Computed properties of TbLaFe2Co2 (Imm2)

TbLaFe2Co2 was modelled from TbLaCo4 (F-43m; itself made from TbCo2 by substitution) by replacing 50% of the Co by Fe in an ordered pattern.

Method
Structure relaxed by PBEsol in a DFT program. Also run on that structure: r2SCAN. Relaxed separately: the machine-learned potential PET-OMat-S.

Computing times, on virtual CPUs of a shared Intel Xeon (Granite Rapids) server
Method | k-points | One run
PBEsol | 10×10×10 | 94 s on 16 CPUs
r2SCAN | 10×10×10 | 2.3 min on 8 CPUs
PET-OMat-S | n/a | under 1 s on 1 CPU
One run is the wall time to compute the 6-atom cell from scratch, at fixed geometry with those k-points, plus any analysis of its bands, orbitals and charges, which differs between methods.

PBEsol: Without U the 4f levels lie too near the Fermi level. r2SCAN: Without U the 4f levels lie too near the Fermi level. Bulk TbLaFe2Co2 was computed with parallel spins. At its relaxed geometry under PBEsol, one antiparallel start ends about 15 meV per magnetic atom higher, and no other order was tried.

Structure
The crystal is orthorhombic (Imm2). Its primitive cell in extended XYZ format, in Å:
6
Lattice="-0.141 3.5692 3.5585 3.5692 -0.141 3.5585 3.4282 3.4282 0" pbc="T T T"
Fe 2.566 2.566 2.661
Fe 4.29 4.29 2.661
Co 4.36 2.496 4.448
Co 2.496 4.36 4.448
La 5.142 5.142 5.33
Tb 3.428 3.428 0.024

Properties
Property | Method and value
Formation energy (eV/atom) | PBEsol gives −0.069, PET-OMat-S gives −0.038
Spin moment per atom (μB) | PBEsol gives 1.80, r2SCAN gives 2.00
Volume per atom (Å³) | PBEsol gives 15.09, PET-OMat-S gives 16.48
Bulk modulus (GPa) | PET-OMat-S gives 86

It has no band gap in PBEsol, and the states at the Fermi level are mainly Tb f, Fe d and Co d.

Stability
At 0 K, PET-OMat-S finds no imaginary vibration in a supercell of 48 atoms. Its PBEsol energy of mixing from TbLaCo4 and TbLaFe4 in the F-43m structure is −5 meV/atom.